Relaxed structures: MgYCu4

In MgYCu4, one Cu atom in 16 was replaced by Ni, Pt or Au. All runs used one cell of 24 atoms, in which the atoms and the lattice relaxed.

MgYCu4 (F-43m), relaxed in r2SCAN+rVV10:
{"group": "F-43m", "cell": {"a": 7.141}, "sites": [["Cu", "16e", 0.1237, 0.1237, 0.3763], ["Mg", "4d", 0.25, 0.25, 0.75], ["Y", "4a", 0, 0, 0]]}

Ni substituting for Cu in MgYCu4 (F-43m), 1 in 16, relaxed in r2SCAN:
{"group": "R3m", "cell": {"a": 10.115, "c": 12.387}, "sites": [["Cu", "9b", 0.084, 0.1679, 0.7913], ["Cu", "9b", 0.1643, 0.0822, 0.4594], ["Cu", "9b", 0.1667, 0.3335, 0.9569], ["Cu", "18c", 0.0844, 0.4161, 0.7922], ["Mg", "3a", 0, 0, 0.251], ["Mg", "9b", 0.0023, 0.5011, 0.2503], ["Ni", "3a", 0, 0, 0.6231], ["Y", "3a", 0, 0, 0.9995], ["Y", "9b", 0.1683, 0.3365, 0.3331]]}

Ni substituting for Cu in MgYCu4 (F-43m), 1 in 16, relaxed in PBEsol:
{"group": "R3m", "cell": {"a": 10.051, "c": 12.298}, "sites": [["Cu", "9b", 0.0839, 0.1677, 0.7914], ["Cu", "9b", 0.1645, 0.0823, 0.4593], ["Cu", "9b", 0.1668, 0.3335, 0.9571], ["Cu", "18c", 0.0842, 0.4161, 0.7921], ["Mg", "3a", 0, 0, 0.2511], ["Mg", "9b", 0.0021, 0.5011, 0.2502], ["Ni", "3a", 0, 0, 0.6235], ["Y", "3a", 0, 0, 0.9997], ["Y", "9b", 0.1683, 0.3366, 0.333]]}

Ni substituting for Cu in MgYCu4 (F-43m), 1 in 16, relaxed in r2SCAN+rVV10:
{"group": "R3m", "cell": {"a": 10.077, "c": 12.336}, "sites": [["Cu", "9b", 0.0839, 0.1679, 0.7913], ["Cu", "9b", 0.1644, 0.0822, 0.4594], ["Cu", "9b", 0.1667, 0.3335, 0.9569], ["Cu", "18c", 0.0843, 0.4161, 0.7922], ["Mg", "3a", 0, 0, 0.251], ["Mg", "9b", 0.0022, 0.5011, 0.2503], ["Ni", "3a", 0, 0, 0.6232], ["Y", "3a", 0, 0, 0.9995], ["Y", "9b", 0.1682, 0.3365, 0.3331]]}

Ni substituting for Cu in MgYCu4 (F-43m), 1 in 16, relaxed in HSE06:
{"group": "R3m", "cell": {"a": 10.219, "c": 12.566}, "sites": [["Cu", "9b", 0.0839, 0.1679, 0.7914], ["Cu", "9b", 0.164, 0.082, 0.4596], ["Cu", "9b", 0.1669, 0.3337, 0.9571], ["Cu", "18c", 0.0844, 0.4161, 0.7923], ["Mg", "3a", 0, 0, 0.2513], ["Mg", "9b", 0.0025, 0.5013, 0.2498], ["Ni", "3a", 0, 0, 0.6234], ["Y", "3a", 0, 0, 0.9996], ["Y", "9b", 0.1692, 0.3384, 0.3329]]}

Pt substituting for Cu in MgYCu4 (F-43m), 1 in 16, relaxed in r2SCAN:
{"group": "R3m", "cell": {"a": 10.14, "c": 12.523}, "sites": [["Cu", "9b", 0.0848, 0.1697, 0.7965], ["Cu", "9b", 0.1668, 0.3335, 0.9571], ["Cu", "9b", 0.1668, 0.0834, 0.4538], ["Cu", "18c", 0.0847, 0.4164, 0.7925], ["Mg", "3a", 0, 0, 0.2505], ["Mg", "9b", 0.0004, 0.5002, 0.2497], ["Pt", "3a", 0, 0, 0.623], ["Y", "3a", 0, 0, 0.0019], ["Y", "9b", 0.1682, 0.3364, 0.3327]]}

Pt substituting for Cu in MgYCu4 (F-43m), 1 in 16, relaxed in PBEsol:
{"group": "R3m", "cell": {"a": 10.079, "c": 12.426}, "sites": [["Cu", "9b", 0.0847, 0.1695, 0.7964], ["Cu", "9b", 0.1667, 0.3335, 0.9573], ["Cu", "9b", 0.167, 0.0835, 0.4538], ["Cu", "18c", 0.0846, 0.4166, 0.7924], ["Mg", "3a", 0, 0, 0.2505], ["Mg", "9b", 0.0004, 0.5002, 0.2498], ["Pt", "3a", 0, 0, 0.6232], ["Y", "3a", 0, 0, 0.0018], ["Y", "9b", 0.1682, 0.3363, 0.3327]]}

Pt substituting for Cu in MgYCu4 (F-43m), 1 in 16, relaxed in r2SCAN+rVV10:
{"group": "R3m", "cell": {"a": 10.102, "c": 12.47}, "sites": [["Cu", "9b", 0.0848, 0.1696, 0.7965], ["Cu", "9b", 0.1667, 0.3335, 0.9571], ["Cu", "9b", 0.1668, 0.0834, 0.4538], ["Cu", "18c", 0.0846, 0.4164, 0.7925], ["Mg", "3a", 0, 0, 0.2504], ["Mg", "9b", 0.0004, 0.5002, 0.2497], ["Pt", "3a", 0, 0, 0.6231], ["Y", "3a", 0, 0, 0.0018], ["Y", "9b", 0.1681, 0.3361, 0.3328]]}

Pt substituting for Cu in MgYCu4 (F-43m), 1 in 16, relaxed in HSE06:
{"group": "R3m", "cell": {"a": 10.24, "c": 12.69}, "sites": [["Cu", "9b", 0.0848, 0.1695, 0.7958], ["Cu", "9b", 0.1663, 0.0831, 0.4543], ["Cu", "9b", 0.1668, 0.3335, 0.9571], ["Cu", "18c", 0.0848, 0.4167, 0.7926], ["Mg", "3a", 0, 0, 0.2509], ["Mg", "9b", 0.0014, 0.5007, 0.2496], ["Pt", "3a", 0, 0, 0.623], ["Y", "3a", 0, 0, 0.0016], ["Y", "9b", 0.1692, 0.3384, 0.3327]]}

Au substituting for Cu in MgYCu4 (F-43m), 1 in 16, relaxed in r2SCAN:
{"group": "R3m", "cell": {"a": 10.172, "c": 12.565}, "sites": [["Au", "3a", 0, 0, 0.623], ["Cu", "9b", 0.0851, 0.1702, 0.798], ["Cu", "9b", 0.1667, 0.3334, 0.9572], ["Cu", "9b", 0.1677, 0.0839, 0.4526], ["Cu", "18c", 0.0845, 0.4159, 0.7924], ["Mg", "3a", 0, 0, 0.2498], ["Mg", "9b", 0.1683, 0.3365, 0.5826], ["Y", "3a", 0, 0, 0.0029], ["Y", "9b", 0.0005, 0.5002, 0.9996]]}

Au substituting for Cu in MgYCu4 (F-43m), 1 in 16, relaxed in PBEsol:
{"group": "R3m", "cell": {"a": 10.105, "c": 12.479}, "sites": [["Au", "3a", 0, 0, 0.6232], ["Cu", "9b", 0.085, 0.17, 0.7978], ["Cu", "9b", 0.1667, 0.3334, 0.9573], ["Cu", "9b", 0.1678, 0.0839, 0.4526], ["Cu", "18c", 0.0844, 0.4162, 0.7923], ["Mg", "3a", 0, 0, 0.2497], ["Mg", "9b", 0.1682, 0.3363, 0.5827], ["Y", "3a", 0, 0, 0.0028], ["Y", "9b", 0.0006, 0.5003, 0.9996]]}

Au substituting for Cu in MgYCu4 (F-43m), 1 in 16, relaxed in r2SCAN+rVV10:
{"group": "R3m", "cell": {"a": 10.131, "c": 12.515}, "sites": [["Au", "3a", 0, 0, 0.6231], ["Cu", "9b", 0.0851, 0.1702, 0.7979], ["Cu", "9b", 0.1667, 0.3334, 0.9572], ["Cu", "9b", 0.1677, 0.0839, 0.4526], ["Cu", "18c", 0.0844, 0.4159, 0.7924], ["Mg", "3a", 0, 0, 0.2497], ["Mg", "9b", 0.1682, 0.3365, 0.5826], ["Y", "3a", 0, 0, 0.0029], ["Y", "9b", 0.0006, 0.5003, 0.9996]]}

Au substituting for Cu in MgYCu4 (F-43m), 1 in 16, relaxed in HSE06:
{"group": "R3m", "cell": {"a": 10.284, "c": 12.707}, "sites": [["Au", "3a", 0, 0, 0.6232], ["Cu", "9b", 0.0851, 0.1702, 0.7973], ["Cu", "9b", 0.1667, 0.3335, 0.9572], ["Cu", "9b", 0.1674, 0.0837, 0.4532], ["Cu", "18c", 0.0845, 0.4161, 0.7924], ["Mg", "3a", 0, 0, 0.25], ["Mg", "9b", 0.1679, 0.3357, 0.5828], ["Y", "3a", 0, 0, 0.0027], ["Y", "9b", 0.1669, 0.3338, 0.3328]]}
